Relaxed structures: SnS2

Biaxial strain was applied to SnS2 in the (001) plane. Positive strain is tensile. The atoms and the rest of the lattice relaxed, so that the only stress is the imposed one.

SnS2 (Fd-3m), +0.75% biaxial strain in the (001) plane, relaxed in PBE (VASP):
{"group": "I4_1/amd", "origin": 2, "cell": {"a": 7.512, "c": 10.473}, "sites": [["S", "16h", 0, 0.0087, 0.7522], ["Sn", "8c", 0, 0, 0]]}

SnS2 (Fd-3m), +1.5% biaxial strain in the (001) plane, relaxed in PBE (VASP):
{"group": "I4_1/amd", "origin": 2, "cell": {"a": 7.568, "c": 10.399}, "sites": [["S", "16h", 0, 0.0108, 0.7512], ["Sn", "8c", 0, 0, 0]]}

SnS2 (Fd-3m), +2.25% biaxial strain in the (001) plane, relaxed in PBE (VASP):
{"group": "I4_1/amd", "origin": 2, "cell": {"a": 7.624, "c": 10.327}, "sites": [["S", "16h", 0, 0.0128, 0.7501], ["Sn", "8c", 0, 0, 0]]}

SnS2 (Fd-3m), +2.25% biaxial strain in the (001) plane, other dimensions held, relaxed in PBE (VASP):
{"group": "I4_1/amd", "origin": 2, "cell": {"a": 7.624, "c": 10.544}, "sites": [["S", "16h", 0, 0.0125, 0.7532], ["Sn", "8c", 0, 0, 0]]}
